Relaxed structures: ThGa

One point defect at a time was put into ThGa: Th vacancy (site 2 of 2); N interstitial. The perfect cell has 32 atoms. Its lattice was held, and the atoms relaxed.

ThGa (Pnma), relaxed in r2SCAN+rVV10:
{"group": "Pnma", "cell": {"a": 16.35, "b": 4.104, "c": 6.049}, "sites": [["Ga", "4c", 0.1068, 0.25, 0.2444], ["Ga", "4c", 0.143, 0.75, 0.4927], ["Th", "4c", 0.0366, 0.25, 0.7506], ["Th", "4c", 0.2137, 0.75, 0.9861]]}

A neutral Th vacancy (site 2 of 2) in ThGa (Pnma), 32-atom cell, relaxed in r2SCAN:
31
Lattice="6.0713 4.126 0 6.0713 -4.126 0 0 0 -16.4264" pbc="T T T"
Th 1.539 -1.014 -15.872
Th 7.61 -1.049 -15.872
Ga 4.551 -1.031 -14.698
Ga 10.622 -1.032 -14.698
Ga 3.083 1.032 -14.076
Ga 9.109 1.032 -14.07
Th 6.154 -3.095 -12.963
Th 6.12 1.032 -12.907
Th 9.183 -1.055 -11.729
Th 3.111 -1.008 -11.729
Ga 6.102 -1.043 -10.574
Ga 6.102 3.106 -10.574
Ga 1.54 1.032 -9.968
Ga 7.61 1.032 -9.978
Th 4.557 1.032 -8.793
Th 10.619 1.032 -8.802
Th 7.586 -1.025 -7.618
Th 7.586 3.088 -7.618
Ga 4.529 -1.031 -6.438
Ga 10.6 -1.032 -6.438
Ga 6.048 -3.095 -5.851
Ga 6.031 1.032 -5.821
Th 2.933 1.032 -4.712
Th 9.025 1.032 -4.692
Th 5.981 -1.062 -3.468
Th 5.981 3.125 -3.468
Ga 3.012 -1.028 -2.325
Ga 9.084 -1.035 -2.325
Ga 1.518 1.032 -1.79
Ga 7.58 1.032 -1.763
Th 4.607 -3.095 -0.588

A neutral Th vacancy (site 2 of 2) in ThGa (Pnma), 32-atom cell, relaxed in PBEsol:
31
Lattice="5.9932 4.0705 0 5.9932 -4.0705 0 0 0 -16.1874" pbc="T T T"
Th 7.453 -1.014 -15.629
Th 7.453 3.049 -15.629
Ga 4.471 -0.994 -14.51
Ga 4.471 3.029 -14.51
Ga 2.995 1.018 -13.879
Ga 8.988 1.018 -13.877
Th 6.048 -3.053 -12.779
Th 6.041 1.018 -12.736
Th 3.064 -1 -11.561
Th 9.057 -1.035 -11.561
Ga 6.011 -1.027 -10.423
Ga 6.011 3.062 -10.423
Ga 1.512 1.018 -9.828
Ga 7.504 1.018 -9.836
Th 4.482 1.018 -8.667
Th 10.468 1.018 -8.677
Th 1.516 -1.025 -7.508
Th 7.509 -1.01 -7.508
Ga 4.483 -1.018 -6.344
Ga 10.476 -1.017 -6.344
Ga 5.988 -3.053 -5.764
Ga 5.976 1.018 -5.739
Th 2.913 1.018 -4.641
Th 8.93 1.018 -4.615
Th 5.921 -1.039 -3.41
Th 5.921 3.075 -3.41
Ga 3.013 -0.996 -2.267
Ga 9.007 -1.039 -2.267
Ga 1.515 1.018 -1.744
Ga 7.501 1.018 -1.731
Th 4.58 -3.053 -0.587

A neutral Th vacancy (site 2 of 2) in ThGa (Pnma), 32-atom cell, relaxed in r2SCAN+rVV10:
31
Lattice="6.049 4.1043 0 6.049 -4.1043 0 0 0 -16.3501" pbc="T T T"
Th 1.513 -1.016 -15.794
Th 7.562 -1.036 -15.794
Ga 4.525 -1.019 -14.639
Ga 4.525 3.071 -14.639
Ga 3.061 1.026 -14.018
Ga 9.077 1.026 -14.009
Th 6.126 -3.078 -12.906
Th 6.098 1.026 -12.852
Th 3.099 -1.003 -11.674
Th 9.148 -1.049 -11.674
Ga 6.078 -1.037 -10.525
Ga 6.078 3.089 -10.525
Ga 1.528 1.026 -9.923
Ga 7.576 1.026 -9.933
Th 4.533 1.026 -8.754
Th 10.573 1.026 -8.763
Th 7.567 -1.019 -7.581
Th 7.567 3.071 -7.581
Ga 4.519 -1.026 -6.407
Ga 10.568 -1.026 -6.407
Ga 6.029 -3.078 -5.824
Ga 6.013 1.026 -5.795
Th 2.925 1.026 -4.691
Th 8.996 1.026 -4.668
Th 5.962 -1.053 -3.447
Th 5.962 3.105 -3.447
Ga 3.013 -1.016 -2.304
Ga 9.062 -1.036 -2.304
Ga 1.523 1.026 -1.775
Ga 7.56 1.026 -1.755
Th 4.602 -3.078 -0.589

A neutral N interstitial in ThGa (Pnma), 32-atom cell, relaxed in r2SCAN:
33
Lattice="6.0713 4.126 0 6.0713 -4.126 0 0 0 -16.4264" pbc="T T T"
Th 7.57 -1.01 -15.862
Th 7.57 3.073 -15.862
Ga 4.579 -1.018 -14.67
Ga 4.579 3.081 -14.67
Ga 2.997 1.032 -14.239
Ga 9.159 1.032 -14.071
Th 6.148 -3.095 -12.914
Th 6.097 1.032 -12.82
Th 9.201 -1.151 -11.724
Th 3.13 -0.912 -11.724
N 4.371 1.032 -11.286
Ga 6.204 -1.142 -10.51
Ga 6.204 3.205 -10.51
Ga 7.683 1.032 -9.963
Ga 1.524 1.032 -9.798
Th 4.601 1.032 -8.922
Th 10.607 1.032 -8.806
Th 7.596 -0.993 -7.582
Th 7.596 3.056 -7.582
Ga 4.517 -1.021 -6.464
Ga 10.588 -1.042 -6.464
Ga 6.027 -3.095 -5.874
Ga 6.004 1.032 -5.846
Th 2.94 1.032 -4.703
Th 9.023 1.032 -4.708
Th 5.979 -1.035 -3.515
Th 5.979 3.098 -3.515
Ga 2.99 -1.032 -2.361
Ga 9.061 -1.031 -2.361
Ga 7.545 -3.095 -1.765
Ga 7.555 1.032 -1.783
Th 4.543 1.032 -0.621
Th 10.613 1.032 -0.59

A neutral N interstitial in ThGa (Pnma), 32-atom cell, relaxed in PBEsol:
33
Lattice="5.9932 4.0705 0 5.9932 -4.0705 0 0 0 -16.1874" pbc="T T T"
Th 7.463 -0.994 -15.624
Th 7.463 3.029 -15.624
Ga 4.52 -1.009 -14.463
Ga 4.52 3.044 -14.463
Ga 2.964 1.018 -14.02
Ga 9.037 1.018 -13.861
Th 6.073 -3.053 -12.726
Th 6.031 1.018 -12.663
Th 9.082 -1.121 -11.551
Th 3.089 -0.914 -11.551
N 4.324 1.018 -11.117
Ga 6.106 -1.107 -10.366
Ga 6.106 3.142 -10.366
Ga 7.577 1.018 -9.822
Ga 1.509 1.018 -9.667
Th 4.531 1.018 -8.767
Th 10.464 1.018 -8.685
Th 7.505 -0.98 -7.469
Th 7.505 3.015 -7.469
Ga 4.458 -1.01 -6.367
Ga 10.451 -1.025 -6.367
Ga 5.951 -3.053 -5.789
Ga 5.935 1.018 -5.752
Th 2.897 1.018 -4.641
Th 8.9 1.018 -4.642
Th 5.899 -1.025 -3.457
Th 5.899 3.06 -3.457
Ga 2.957 -1.016 -2.326
Ga 8.95 -1.019 -2.326
Ga 7.458 1.018 -1.759
Ga 7.452 -3.053 -1.734
Th 4.495 -3.053 -0.588
Th 4.502 1.018 -0.616

A neutral N interstitial in ThGa (Pnma), 32-atom cell, relaxed in r2SCAN+rVV10:
33
Lattice="6.049 4.1043 0 6.049 -4.1043 0 0 0 -16.3501" pbc="T T T"
Th 7.537 -1.005 -15.785
Th 7.537 3.057 -15.785
Ga 4.559 -1.014 -14.603
Ga 4.559 3.066 -14.603
Ga 2.99 1.026 -14.17
Ga 9.126 1.026 -14.006
Th 6.129 -3.078 -12.855
Th 6.08 1.026 -12.772
Th 9.165 -1.139 -11.67
Th 3.116 -0.913 -11.67
N 4.358 1.026 -11.233
Ga 6.175 -1.13 -10.462
Ga 6.175 3.183 -10.462
Ga 7.646 1.026 -9.919
Ga 1.517 1.026 -9.758
Th 4.577 1.026 -8.871
Th 10.563 1.026 -8.769
Th 7.573 -0.989 -7.546
Th 7.573 3.041 -7.546
Ga 4.504 -1.017 -6.432
Ga 10.553 -1.035 -6.432
Ga 6.003 -3.078 -5.848
Ga 5.983 1.026 -5.817
Th 2.927 1.026 -4.684
Th 8.987 1.026 -4.688
Th 5.957 -1.03 -3.495
Th 5.957 3.082 -3.495
Ga 2.98 -1.026 -2.349
Ga 9.029 -1.026 -2.349
Ga 7.523 -3.078 -1.756
Ga 7.533 1.026 -1.775
Th 4.535 1.026 -0.619
Th 10.581 1.026 -0.59
